Relaxed structures: Rb2ThSnS4

One point defect at a time was put into Rb2ThSnS4: Rb vacancy (site 1 of 2); Sn vacancy; Th interstitial. The perfect cell has 32 atoms. Its lattice was held, and the atoms relaxed.

Rb2ThSnS4 (P2/m), relaxed in r2SCAN+D3(BJ):
{"group": "P2/m", "cell": {"a": 7.364, "b": 4.221, "c": 7.895, "beta": 107.52}, "sites": [["Rb", "1a", 0, 0, 0], ["Rb", "1e", 0.5, 0.5, 0], ["S", "2m", 0.2217, 0, 0.6978], ["S", "2n", 0.2505, 0.5, 0.3017], ["Sn", "1g", 0.5, 0, 0.5], ["Th", "1f", 0, 0.5, 0.5]]}

A neutral Rb vacancy (site 1 of 2) in Rb2ThSnS4 (P2/m), 32-atom cell, relaxed in r2SCAN:
{"group": "C2/m", "cell": {"a": 14.819, "b": 16.989, "c": 9.088, "beta": 123.47}, "sites": [["Rb", "2b", 0, 0.5, 0], ["Rb", "4g", 0, 0.2452, 0], ["Rb", "8j", 0.2432, 0.1218, 0.9986], ["S", "4i", 0.2347, 0.5, 0.691], ["S", "4i", 0.2362, 0, 0.6945], ["S", "8j", 0.0259, 0.3763, 0.3026], ["S", "8j", 0.0265, 0.1279, 0.3143], ["S", "8j", 0.2366, 0.2494, 0.6958], ["Sn", "2c", 0, 0, 0.5], ["Sn", "2d", 0, 0.5, 0.5], ["Sn", "4h", 0, 0.2445, 0.5], ["Th", "8j", 0.2491, 0.3753, 0.4997]]}

A neutral Rb vacancy (site 1 of 2) in Rb2ThSnS4 (P2/m), 32-atom cell, relaxed in PBEsol:
{"group": "C2/m", "cell": {"a": 14.668, "b": 16.798, "c": 8.971, "beta": 123.61}, "sites": [["Rb", "2b", 0, 0.5, 0], ["Rb", "4g", 0, 0.2449, 0], ["Rb", "8j", 0.2426, 0.1218, 0.9981], ["S", "4i", 0.2342, 0.5, 0.6905], ["S", "4i", 0.2358, 0, 0.695], ["S", "8j", 0.0251, 0.3755, 0.3022], ["S", "8j", 0.0263, 0.1274, 0.3132], ["S", "8j", 0.2359, 0.2498, 0.6956], ["Sn", "2c", 0, 0, 0.5], ["Sn", "2d", 0, 0.5, 0.5], ["Sn", "4h", 0, 0.2468, 0.5], ["Th", "8j", 0.2496, 0.3753, 0.5]]}

A neutral Rb vacancy (site 1 of 2) in Rb2ThSnS4 (P2/m), 32-atom cell, relaxed in r2SCAN+D3(BJ):
{"group": "C2/m", "cell": {"a": 14.728, "b": 16.882, "c": 9.031, "beta": 123.52}, "sites": [["Rb", "2b", 0, 0.5, 0], ["Rb", "4g", 0, 0.2449, 0], ["Rb", "8j", 0.2435, 0.1218, 0.9987], ["S", "4i", 0.2356, 0.5, 0.6933], ["S", "4i", 0.2364, 0, 0.696], ["S", "8j", 0.0248, 0.3756, 0.3013], ["S", "8j", 0.0255, 0.1274, 0.3122], ["S", "8j", 0.2363, 0.2494, 0.6971], ["Sn", "2c", 0, 0, 0.5], ["Sn", "2d", 0, 0.5, 0.5], ["Sn", "4h", 0, 0.2453, 0.5], ["Th", "8j", 0.2494, 0.3753, 0.5004]]}

A neutral Sn vacancy in Rb2ThSnS4 (P2/m), 32-atom cell, relaxed in r2SCAN:
31
Lattice="5.0111 0 7.5814 -7.4094 8.4947 -0.0004 -7.4094 -8.4947 -0.0004" pbc="T T T"
Rb -7.422 -8.42 0.011
Rb -7.422 -4.157 0.011
Rb -7.422 -0.162 0.011
Rb -11.108 2.108 0.001
Rb -3.737 2.108 0.021
Rb -7.422 4.105 0.011
Rb -11.203 -2.08 0.124
S -6.407 6.213 2.22
S -2.572 -4.237 2.296
S -9.623 -0.063 2.288
S -2.328 0.074 2.296
S -6.365 2.048 2.305
S -6.122 -6.02 2.395
S -2.331 4.259 2.355
S -6.088 -2.322 2.457
Sn -4.917 -4.251 3.802
Th -8.637 -2.121 3.847
Th -1.197 -2.121 3.756
Sn -4.917 0.17 3.802
Th -8.703 2.102 3.753
Sn -4.917 4.462 3.802
Th -1.131 2.102 3.85
S -3.746 -2.322 5.146
S -3.711 -6.02 5.208
S -7.503 4.259 5.248
S -7.262 -4.237 5.307
S -0.21 -0.063 5.316
S -7.506 0.074 5.307
S -3.469 2.048 5.298
S -3.426 6.213 5.384
Rb 1.369 -2.08 7.479

A neutral Sn vacancy in Rb2ThSnS4 (P2/m), 32-atom cell, relaxed in PBEsol:
31
Lattice="4.9624 0 7.473 -7.3338 8.3988 -0.0028 -7.3338 -8.3988 -0.0028" pbc="T T T"
Rb -7.347 -8.343 0.008
Rb -7.347 -4.091 0.008
Rb -7.347 -0.116 0.008
Rb -10.998 2.084 0.002
Rb -3.695 2.084 0.014
Rb -7.347 4.055 0.008
Rb -11.099 -2.06 0.133
S -9.523 -0.05 2.249
S -6.349 6.132 2.168
S -6.07 -5.956 2.335
S -2.539 -4.186 2.266
S -2.324 0.065 2.266
S -6.28 2.051 2.283
S -2.316 4.204 2.313
S -6.026 -2.258 2.41
Sn -4.866 -4.203 3.745
Th -1.177 -2.095 3.7
Sn -4.866 0.107 3.745
Th -8.606 2.085 3.707
Sn -4.866 4.329 3.745
Th -8.554 -2.095 3.79
Th -1.125 2.085 3.783
S -3.705 -2.258 5.08
S -3.661 -5.956 5.154
S -7.192 -4.186 5.224
S -0.208 -0.05 5.241
S -7.407 0.065 5.224
S -3.451 2.051 5.207
S -7.415 4.204 5.177
S -3.382 6.132 5.322
Rb 1.368 -2.06 7.357

A neutral Sn vacancy in Rb2ThSnS4 (P2/m), 32-atom cell, relaxed in r2SCAN+D3(BJ):
31
Lattice="4.9837 0 7.5314 -7.3641 8.4412 -0.0036 -7.3641 -8.4412 -0.0036" pbc="T T T"
Rb -7.377 -8.349 0.008
Rb -7.377 -4.132 0.008
Rb -7.377 -0.171 0.008
Rb -3.721 2.091 0.026
Rb -7.377 4.086 0.008
Rb -11.133 -2.064 0.111
S -6.352 6.186 2.195
S -2.56 -4.205 2.272
S -9.589 -0.058 2.258
S -2.321 0.07 2.276
S -6.323 2.036 2.276
S -2.322 4.227 2.324
S -6.072 -5.995 2.362
S -6.046 -2.3 2.424
Th -1.179 -2.104 3.734
Th -8.654 2.089 3.724
Sn -4.885 -4.227 3.773
Th -8.592 -2.104 3.813
Sn -4.885 0.154 3.773
Th -1.116 2.089 3.823
Sn -4.885 4.419 3.773
S -3.725 -2.3 5.123
S -3.698 -5.995 5.184
S -7.449 4.227 5.222
S -7.211 -4.205 5.275
S -0.182 -0.058 5.289
S -7.449 0.07 5.271
S -3.447 2.036 5.271
S -3.418 6.186 5.352
Rb 1.363 -2.064 7.436
Rb -6.049 2.091 7.52

A neutral Th interstitial in Rb2ThSnS4 (P2/m), 32-atom cell, relaxed in r2SCAN:
33
Lattice="5.0111 0 7.5814 -7.4094 8.4947 -0.0004 -7.4094 -8.4947 -0.0004" pbc="T T T"
Rb -7.469 -4.067 0.001
Rb -7.335 -0.064 0.004
Rb -11.067 2.212 0.022
Rb -3.775 2.264 0.064
S -6.496 6.961 1.805
S -6.432 2.256 1.977
S -9.557 -4.297 2.211
S -6.096 -6.248 2.341
S -2.302 -4.13 2.312
S -6.275 -2.014 2.344
S -9.816 0.15 2.259
S -2.371 0.101 2.363
Th -4.887 -8.393 3.727
Th -0.994 -2.031 3.719
Sn -4.851 5.667 3.744
Sn -4.858 -4.11 3.762
Th -8.774 -2.071 3.79
Sn -4.869 -0.244 3.797
Th -8.534 2.218 3.787
Th -1.152 2.235 3.796
Sn -5.384 2.948 4.296
S -3.655 -6.264 5.137
S -7.428 -4.109 5.238
S -3.491 -1.994 5.208
S -7.52 0.001 5.232
S 0.122 0.156 5.278
S -0.36 -4.146 5.423
S -3.201 2.12 5.542
S -3.363 6.872 5.67
Rb -2.469 -7.859 7.547
Rb -2.383 4.502 7.548
Rb -6.154 -2.055 7.556
Rb 1.367 -2.049 7.579

A neutral Th interstitial in Rb2ThSnS4 (P2/m), 32-atom cell, relaxed in PBEsol:
33
Lattice="4.9624 0 7.473 -7.3338 8.3988 -0.0028 -7.3338 -8.3988 -0.0028" pbc="T T T"
Rb -7.387 -4.035 0
Rb -7.264 -0.101 0.002
Rb -10.953 2.19 0.027
Rb -3.743 2.238 0.063
S -6.406 6.885 1.768
S -6.389 2.176 1.923
S -9.497 -4.235 2.185
S -9.723 0.149 2.221
S -6.041 -6.162 2.311
S -2.288 -4.078 2.283
S -6.222 -2.012 2.305
S -2.335 0.1 2.323
Th -4.835 -8.275 3.682
Sn -4.821 -4.033 3.712
Th -8.684 -2.039 3.729
Th -0.978 -2.006 3.668
Sn -4.818 -0.208 3.738
Th -8.465 2.193 3.722
Th -1.145 2.206 3.746
Sn -4.805 5.604 3.659
Sn -5.338 2.9 4.224
S -3.614 -6.179 5.076
S -3.43 -1.985 5.134
S -7.413 0.011 5.145
S -7.353 -4.056 5.163
S 0.122 0.155 5.209
S -0.299 -4.108 5.347
S -3.176 2.045 5.484
S -3.334 6.822 5.592
Rb -2.42 -7.77 7.438
Rb -6.076 -2.017 7.432
Rb -2.364 4.442 7.435
Rb 1.36 -2.014 7.469

A neutral Th interstitial in Rb2ThSnS4 (P2/m), 32-atom cell, relaxed in r2SCAN+D3(BJ):
33
Lattice="4.9837 0 7.5314 -7.3641 8.4412 -0.0036 -7.3641 -8.4412 -0.0036" pbc="T T T"
Rb -7.435 -4.042 -0.002
Rb -3.637 -2.038 0.006
Rb -7.287 -0.08 0
Rb -11.002 2.199 0.014
Rb -3.739 2.245 0.049
S -6.439 6.921 1.77
S -6.378 2.232 1.938
S -9.526 -4.273 2.189
S -9.748 0.151 2.226
S -6.059 -6.192 2.314
S -2.289 -4.106 2.286
S -6.241 -2.006 2.319
S -2.361 0.097 2.332
Th -4.854 -8.332 3.696
Sn -4.827 -4.076 3.734
Th -0.979 -2.021 3.691
Sn -4.821 5.629 3.718
Th -8.728 -2.059 3.766
Sn -4.845 -0.237 3.769
Th -8.469 2.204 3.755
Th -1.148 2.217 3.77
Sn -5.342 2.918 4.258
S -3.63 -6.21 5.105
S -7.376 -4.085 5.209
S -3.467 -1.982 5.177
S -7.463 -0.006 5.211
S 0.122 0.155 5.255
S -0.34 -4.117 5.403
S -3.19 2.099 5.522
S -3.358 6.836 5.65
Rb -2.451 -7.792 7.495
Rb -6.095 -2.048 7.5
Rb -2.365 4.474 7.494
